Relaxed structures: ZrTi5N6

One point defect at a time was put into ZrTi5N6: N vacancy (site 2 of 4); N interstitial. The perfect cell has 48 atoms. Its lattice was held, and the atoms relaxed.

ZrTi5N6 (P4/mmm), relaxed in r2SCAN:
{"group": "P4/mmm", "cell": {"a": 3.051, "c": 12.9}, "sites": [["N", "1b", 0, 0, 0.5], ["N", "1c", 0.5, 0.5, 0], ["N", "2g", 0, 0, 0.1738], ["N", "2h", 0.5, 0.5, 0.3381], ["Ti", "1d", 0.5, 0.5, 0.5], ["Ti", "2g", 0, 0, 0.3361], ["Ti", "2h", 0.5, 0.5, 0.1786], ["Zr", "1a", 0, 0, 0]]}

ZrTi5N6 (P4/mmm), relaxed in PBEsol:
{"group": "P4/mmm", "cell": {"a": 3.03, "c": 12.804}, "sites": [["N", "1b", 0, 0, 0.5], ["N", "1c", 0.5, 0.5, 0], ["N", "2g", 0, 0, 0.174], ["N", "2h", 0.5, 0.5, 0.3376], ["Ti", "1d", 0.5, 0.5, 0.5], ["Ti", "2g", 0, 0, 0.3363], ["Ti", "2h", 0.5, 0.5, 0.1772], ["Zr", "1a", 0, 0, 0]]}

A neutral N vacancy (site 2 of 4) in ZrTi5N6 (P4/mmm), 48-atom cell, relaxed in r2SCAN:
{"group": "I4mm", "cell": {"a": 6.101, "c": 25.8}, "sites": [["N", "2a", 0, 0, 0.0818], ["N", "2a", 0, 0, 0.2501], ["N", "2a", 0, 0, 0.5814], ["N", "2a", 0, 0, 0.7492], ["N", "2a", 0, 0, 0.9189], ["N", "4b", 0, 0.5, 0.0808], ["N", "4b", 0, 0.5, 0.2501], ["N", "4b", 0, 0.5, 0.4191], ["N", "8c", 0.2486, 0.2486, 0.4995], ["N", "8c", 0.2492, 0.2492, 0.3375], ["N", "8c", 0.2498, 0.2498, 0.663], ["Ti", "2a", 0, 0, 0.0007], ["Ti", "2a", 0, 0, 0.1616], ["Ti", "2a", 0, 0, 0.3356], ["Ti", "2a", 0, 0, 0.5032], ["Ti", "2a", 0, 0, 0.6604], ["Ti", "2a", 0, 0, 0.8376], ["Ti", "4b", 0, 0.5, 0.1609], ["Ti", "4b", 0, 0.5, 0.3398], ["Ti", "4b", 0, 0.5, 0.4995], ["Ti", "8c", 0.2406, 0.2406, 0.9182], ["Ti", "8c", 0.2499, 0.2499, 0.0815], ["Zr", "8c", 0.2498, 0.2498, 0.2504]]}

A neutral N vacancy (site 2 of 4) in ZrTi5N6 (P4/mmm), 48-atom cell, relaxed in PBEsol:
{"group": "I4mm", "cell": {"a": 6.06, "c": 25.609}, "sites": [["N", "2a", 0, 0, 0.0821], ["N", "2a", 0, 0, 0.25], ["N", "2a", 0, 0, 0.5816], ["N", "2a", 0, 0, 0.7493], ["N", "2a", 0, 0, 0.9187], ["N", "4b", 0, 0.5, 0.0811], ["N", "4b", 0, 0.5, 0.25], ["N", "4b", 0, 0.5, 0.4188], ["N", "8c", 0.2484, 0.2484, 0.4996], ["N", "8c", 0.2487, 0.2487, 0.3376], ["N", "8c", 0.2498, 0.2498, 0.663], ["Ti", "2a", 0, 0, 0.0007], ["Ti", "2a", 0, 0, 0.1626], ["Ti", "2a", 0, 0, 0.334], ["Ti", "2a", 0, 0, 0.5034], ["Ti", "2a", 0, 0, 0.661], ["Ti", "2a", 0, 0, 0.8371], ["Ti", "4b", 0, 0.5, 0.1615], ["Ti", "4b", 0, 0.5, 0.3391], ["Ti", "4b", 0, 0.5, 0.4995], ["Ti", "8c", 0.2393, 0.2393, 0.9182], ["Ti", "8c", 0.25, 0.25, 0.0815], ["Zr", "8c", 0.2499, 0.2499, 0.2503]]}

A neutral N interstitial in ZrTi5N6 (P4/mmm), 48-atom cell, relaxed in r2SCAN:
{"group": "I4/mmm", "cell": {"a": 6.101, "c": 25.8}, "sites": [["N", "2b", 0, 0, 0.5], ["N", "4c", 0, 0.5, 0], ["N", "4e", 0, 0, 0.0254], ["N", "4e", 0, 0, 0.1724], ["N", "4e", 0, 0, 0.3308], ["N", "8f", 0.25, 0.25, 0.25], ["N", "8g", 0, 0.5, 0.1702], ["N", "16m", 0.2464, 0.2464, 0.4112], ["Ti", "4d", 0, 0.5, 0.25], ["Ti", "4e", 0, 0, 0.0971], ["Ti", "4e", 0, 0, 0.2506], ["Ti", "4e", 0, 0, 0.4083], ["Ti", "8g", 0, 0.5, 0.0909], ["Ti", "16m", 0.2463, 0.2463, 0.3301], ["Zr", "8h", 0.2486, 0.2486, 0]]}

A neutral N interstitial in ZrTi5N6 (P4/mmm), 48-atom cell, relaxed in PBEsol:
{"group": "I4/mmm", "cell": {"a": 6.06, "c": 25.609}, "sites": [["N", "2b", 0, 0, 0.5], ["N", "4c", 0, 0.5, 0], ["N", "4e", 0, 0, 0.0254], ["N", "4e", 0, 0, 0.1727], ["N", "4e", 0, 0, 0.3312], ["N", "8f", 0.25, 0.25, 0.25], ["N", "8g", 0, 0.5, 0.1699], ["N", "16m", 0.2468, 0.2468, 0.4113], ["Ti", "4d", 0, 0.5, 0.25], ["Ti", "4e", 0, 0, 0.0971], ["Ti", "4e", 0, 0, 0.2508], ["Ti", "4e", 0, 0, 0.4091], ["Ti", "8g", 0, 0.5, 0.0902], ["Ti", "16m", 0.2468, 0.2468, 0.3302], ["Zr", "8h", 0.2488, 0.2488, 0]]}
